Crystal record: Al4PAs2Sb (Pmm2)

The starting structure is that of In2PAs (P-4m2), with In replaced by Al and half of the P replaced by Sb in one ordered arrangement.

We optimised the atoms and lattice with plane-wave PBE in our DFT code, keeping the symmetry. We then ran G0W0@PBE (VASP) on the result. For comparison we relaxed it with the machine-learned potential PET-OMAD-S.

Computing times, on virtual CPUs of a shared Intel Xeon (Granite Rapids) server
Method | k-points | One run
PBE (our DFT code) | 6×3×4 | 55 s on 1 CPU
r2SCAN (VASP) | 6×3×4 | not given
PBE0@PBE (GPAW) | 3×2×2 | not given
G0W0@PBE (VASP) | 3×1×2 | not given
PET-OMAD-S | n/a | under 1 s on 1 CPU
One run is the wall time to compute the 8-atom cell from scratch, at fixed geometry with those k-points, plus any analysis of its bands, orbitals and charges, which differs between methods.

The G0W0@PBE gap is rough, as its k-mesh is coarse. The formation energy's elemental references include orthorhombic P.

Band gap (eV): PBE gives 0.77, G0W0@PBE gives 1.35
Formation energy (eV/atom): PBE gives −0.419, PET-OMAD-S gives −0.367
Volume per atom (Å³): PBE gives 24.28, PET-OMAD-S gives 23.60
Bulk modulus (GPa): PBE gives 65, PET-OMAD-S gives 65

In PBE the gap is indirect; the valence edge is mainly Sb p and As p; the conduction edge is mainly Al p and As s. The hybrid PBE0@PBE in the program GPAW disagrees on the band gap, giving 2.07 eV.

At 0 K, PBE finds no imaginary vibration at the zone centre.

The crystal is orthorhombic (Pmm2). Its primitive cell in POSCAR format:
Al4PAs2Sb
1.0
4.0974 0 0
0 8.214 0
0 0 5.772
Al P As Sb
4 1 2 1
Direct
0 0.229 0.2452
0.5 0 0.7293
0 0.771 0.2452
0.5 0.5 0.7829
0 0 0.5003
0.5 0.2374 0.9994
0.5 0.7626 0.9994
0 0.5 0.4983